Relaxed structures: Ba2AuIn4Ge3

In Ba2AuIn4Ge3, one Ge atom in 9 (4-fold site) was replaced by Ga, Sb or Bi. All runs used one cell of 30 atoms, in which the atoms and the lattice relaxed.

Ba2AuIn4Ge3 (C222), relaxed in r2SCAN:
{"group": "C222", "cell": {"a": 7.04, "b": 7.066, "c": 10.841}, "sites": [["Au", "2a", 0, 0, 0], ["Ba", "4k", 0.25, 0.25, 0.7621], ["Ge", "2b", 0, 0.5, 0], ["Ge", "4k", 0.25, 0.25, 0.372], ["In", "2c", 0, 0.5, 0.5], ["In", "2d", 0, 0, 0.5], ["In", "4k", 0.25, 0.25, 0.1188]]}

Ba2AuIn4Ge3 (C222), relaxed in PBEsol:
{"group": "C222", "cell": {"a": 6.959, "b": 6.989, "c": 10.742}, "sites": [["Au", "2a", 0, 0, 0], ["Ba", "4k", 0.25, 0.25, 0.7618], ["Ge", "2b", 0, 0.5, 0], ["Ge", "4k", 0.25, 0.25, 0.3715], ["In", "2c", 0, 0.5, 0.5], ["In", "2d", 0, 0, 0.5], ["In", "4k", 0.25, 0.25, 0.1196]]}

Ba2AuIn4Ge3 (C222), relaxed in HSE06:
{"group": "C222", "cell": {"a": 7.02, "b": 7.038, "c": 10.931}, "sites": [["Au", "2a", 0, 0, 0], ["Ba", "4k", 0.25, 0.25, 0.7626], ["Ge", "2b", 0, 0.5, 0], ["Ge", "4k", 0.25, 0.25, 0.3712], ["In", "2c", 0, 0.5, 0.5], ["In", "2d", 0, 0, 0.5], ["In", "4k", 0.25, 0.25, 0.1201]]}

Ba2AuIn4Ge3 (C222), relaxed in HSE03:
{"group": "C222", "cell": {"a": 7.037, "b": 7.056, "c": 10.93}, "sites": [["Au", "2a", 0, 0, 0], ["Ba", "4k", 0.25, 0.25, 0.7625], ["Ge", "2b", 0, 0.5, 0], ["Ge", "4k", 0.25, 0.25, 0.3714], ["In", "2c", 0, 0.5, 0.5], ["In", "2d", 0, 0, 0.5], ["In", "4k", 0.25, 0.25, 0.1198]]}

Ga substituting for Ge (4-fold site) in Ba2AuIn4Ge3 (C222), 1 in 9, relaxed in r2SCAN:
{"group": "C222", "cell": {"a": 7.003, "b": 21.067, "c": 10.936}, "sites": [["Au", "2a", 0, 0, 0], ["Au", "4g", 0, 0.3351, 0], ["Ba", "4k", 0.25, 0.25, 0.7647], ["Ba", "8l", 0.2494, 0.0842, 0.2407], ["Ga", "2b", 0, 0.5, 0], ["Ge", "4g", 0, 0.1636, 0], ["Ge", "4k", 0.25, 0.25, 0.3687], ["Ge", "8l", 0.2488, 0.0841, 0.6275], ["In", "2c", 0, 0.5, 0.5], ["In", "2d", 0, 0, 0.5], ["In", "4h", 0, 0.1677, 0.5], ["In", "4h", 0, 0.3326, 0.5], ["In", "4k", 0.25, 0.25, 0.116], ["In", "8l", 0.2468, 0.4185, 0.8781]]}

Ga substituting for Ge (4-fold site) in Ba2AuIn4Ge3 (C222), 1 in 9, relaxed in PBEsol:
{"group": "C222", "cell": {"a": 6.921, "b": 20.838, "c": 10.838}, "sites": [["Au", "2a", 0, 0, 0], ["Au", "4g", 0, 0.335, 0], ["Ba", "4k", 0.25, 0.25, 0.7644], ["Ba", "8l", 0.2491, 0.0842, 0.2412], ["Ga", "2b", 0, 0.5, 0], ["Ge", "4g", 0, 0.1634, 0], ["Ge", "4k", 0.25, 0.25, 0.3676], ["Ge", "8l", 0.2492, 0.0841, 0.6279], ["In", "2c", 0, 0.5, 0.5], ["In", "2d", 0, 0, 0.5], ["In", "4h", 0, 0.1678, 0.5], ["In", "4h", 0, 0.3324, 0.5], ["In", "4k", 0.25, 0.25, 0.1164], ["In", "8l", 0.2465, 0.4186, 0.8772]]}

Ga substituting for Ge (4-fold site) in Ba2AuIn4Ge3 (C222), 1 in 9, relaxed in HSE06:
{"group": "C222", "cell": {"a": 6.971, "b": 21.035, "c": 11.022}, "sites": [["Au", "2a", 0, 0, 0], ["Au", "4g", 0, 0.3352, 0], ["Ba", "4k", 0.25, 0.25, 0.7651], ["Ba", "8l", 0.2495, 0.0843, 0.2408], ["Ga", "2b", 0, 0.5, 0], ["Ge", "4g", 0, 0.1633, 0], ["Ge", "4k", 0.25, 0.25, 0.3679], ["Ge", "8l", 0.2485, 0.0841, 0.6279], ["In", "2c", 0, 0.5, 0.5], ["In", "2d", 0, 0, 0.5], ["In", "4h", 0, 0.1678, 0.5], ["In", "4h", 0, 0.3326, 0.5], ["In", "4k", 0.25, 0.25, 0.117], ["In", "8l", 0.2466, 0.4184, 0.8764]]}

Sb substituting for Ge (4-fold site) in Ba2AuIn4Ge3 (C222), 1 in 9, relaxed in r2SCAN:
{"group": "C222", "cell": {"a": 7.128, "b": 21.339, "c": 10.794}, "sites": [["Au", "2a", 0, 0, 0], ["Au", "4g", 0, 0.3344, 0], ["Ba", "4k", 0.25, 0.25, 0.7606], ["Ba", "8l", 0.2481, 0.416, 0.2399], ["Ge", "4g", 0, 0.171, 0], ["Ge", "4k", 0.25, 0.25, 0.3738], ["Ge", "8l", 0.2498, 0.0836, 0.6247], ["In", "2c", 0, 0.5, 0.5], ["In", "2d", 0, 0, 0.5], ["In", "4h", 0, 0.1669, 0.5], ["In", "4h", 0, 0.3329, 0.5], ["In", "4k", 0.25, 0.25, 0.1201], ["In", "8l", 0.234, 0.0881, 0.8781], ["Sb", "2b", 0, 0.5, 0]]}

Sb substituting for Ge (4-fold site) in Ba2AuIn4Ge3 (C222), 1 in 9, relaxed in PBEsol:
{"group": "C222", "cell": {"a": 7.053, "b": 21.091, "c": 10.685}, "sites": [["Au", "2a", 0, 0, 0], ["Au", "4g", 0, 0.3343, 0], ["Ba", "4k", 0.25, 0.25, 0.76], ["Ba", "8l", 0.2482, 0.416, 0.2401], ["Ge", "4g", 0, 0.1713, 0], ["Ge", "4k", 0.25, 0.25, 0.374], ["Ge", "8l", 0.2493, 0.4166, 0.6251], ["In", "2c", 0, 0.5, 0.5], ["In", "2d", 0, 0, 0.5], ["In", "4h", 0, 0.1666, 0.5], ["In", "4h", 0, 0.3329, 0.5], ["In", "4k", 0.25, 0.25, 0.1213], ["In", "8l", 0.234, 0.0881, 0.8777], ["Sb", "2b", 0, 0.5, 0]]}

Sb substituting for Ge (4-fold site) in Ba2AuIn4Ge3 (C222), 1 in 9, relaxed in HSE06:
{"group": "C222", "cell": {"a": 7.107, "b": 21.282, "c": 10.871}, "sites": [["Au", "2a", 0, 0, 0], ["Au", "4g", 0, 0.334, 0], ["Ba", "4k", 0.25, 0.25, 0.7609], ["Ba", "8l", 0.248, 0.4162, 0.2393], ["Ge", "4g", 0, 0.1709, 0], ["Ge", "4k", 0.25, 0.25, 0.3735], ["Ge", "8l", 0.2497, 0.0835, 0.6256], ["In", "2c", 0, 0.5, 0.5], ["In", "2d", 0, 0, 0.5], ["In", "4h", 0, 0.1668, 0.5], ["In", "4h", 0, 0.3331, 0.5], ["In", "4k", 0.25, 0.25, 0.1218], ["In", "8l", 0.2351, 0.0881, 0.8773], ["Sb", "2b", 0, 0.5, 0]]}

Bi substituting for Ge (4-fold site) in Ba2AuIn4Ge3 (C222), 1 in 9, relaxed in r2SCAN:
{"group": "C222", "cell": {"a": 7.14, "b": 21.372, "c": 10.813}, "sites": [["Au", "2a", 0, 0, 0], ["Au", "4g", 0, 0.3367, 0], ["Ba", "4k", 0.25, 0.25, 0.7611], ["Ba", "8l", 0.2471, 0.415, 0.2426], ["Bi", "2b", 0, 0.5, 0], ["Ge", "4g", 0, 0.1721, 0], ["Ge", "4k", 0.25, 0.25, 0.3726], ["Ge", "8l", 0.2495, 0.0841, 0.6236], ["In", "2c", 0, 0.5, 0.5], ["In", "2d", 0, 0, 0.5], ["In", "4h", 0, 0.1673, 0.5], ["In", "4h", 0, 0.3323, 0.5], ["In", "4k", 0.25, 0.25, 0.1187], ["In", "8l", 0.227, 0.0887, 0.8764]]}

Bi substituting for Ge (4-fold site) in Ba2AuIn4Ge3 (C222), 1 in 9, relaxed in PBEsol:
{"group": "C222", "cell": {"a": 7.064, "b": 21.13, "c": 10.704}, "sites": [["Au", "2a", 0, 0, 0], ["Au", "4g", 0, 0.3366, 0], ["Ba", "4k", 0.25, 0.25, 0.7608], ["Ba", "8l", 0.2475, 0.4149, 0.2432], ["Bi", "2b", 0, 0.5, 0], ["Ge", "4g", 0, 0.1721, 0], ["Ge", "4k", 0.25, 0.25, 0.3722], ["Ge", "8l", 0.2495, 0.416, 0.6235], ["In", "2c", 0, 0.5, 0.5], ["In", "2d", 0, 0, 0.5], ["In", "4h", 0, 0.1673, 0.5], ["In", "4h", 0, 0.3321, 0.5], ["In", "4k", 0.25, 0.25, 0.1192], ["In", "8l", 0.227, 0.0887, 0.8756]]}

Bi substituting for Ge (4-fold site) in Ba2AuIn4Ge3 (C222), 1 in 9, relaxed in HSE06:
{"group": "C222", "cell": {"a": 7.12, "b": 21.317, "c": 10.889}, "sites": [["Au", "2a", 0, 0, 0], ["Au", "4g", 0, 0.3364, 0], ["Ba", "4k", 0.25, 0.25, 0.7615], ["Ba", "8l", 0.247, 0.4151, 0.2422], ["Bi", "2b", 0, 0.5, 0], ["Ge", "4g", 0, 0.172, 0], ["Ge", "4k", 0.25, 0.25, 0.372], ["Ge", "8l", 0.2496, 0.0842, 0.6242], ["In", "2c", 0, 0.5, 0.5], ["In", "2d", 0, 0, 0.5], ["In", "4h", 0, 0.1673, 0.5], ["In", "4h", 0, 0.3323, 0.5], ["In", "4k", 0.25, 0.25, 0.12], ["In", "8l", 0.2278, 0.0887, 0.8754]]}

Bi substituting for Ge (4-fold site) in Ba2AuIn4Ge3 (C222), 1 in 9, relaxed in HSE03:
{"group": "C222", "cell": {"a": 7.138, "b": 21.371, "c": 10.889}, "sites": [["Au", "2a", 0, 0, 0], ["Au", "4g", 0, 0.3364, 0], ["Ba", "4k", 0.25, 0.25, 0.7615], ["Ba", "8l", 0.247, 0.4151, 0.2423], ["Bi", "2b", 0, 0.5, 0], ["Ge", "4g", 0, 0.172, 0], ["Ge", "4k", 0.25, 0.25, 0.3721], ["Ge", "8l", 0.2496, 0.0842, 0.6241], ["In", "2c", 0, 0.5, 0.5], ["In", "2d", 0, 0, 0.5], ["In", "4h", 0, 0.1673, 0.5], ["In", "4h", 0, 0.3323, 0.5], ["In", "4k", 0.25, 0.25, 0.1197], ["In", "8l", 0.2276, 0.0887, 0.8756]]}
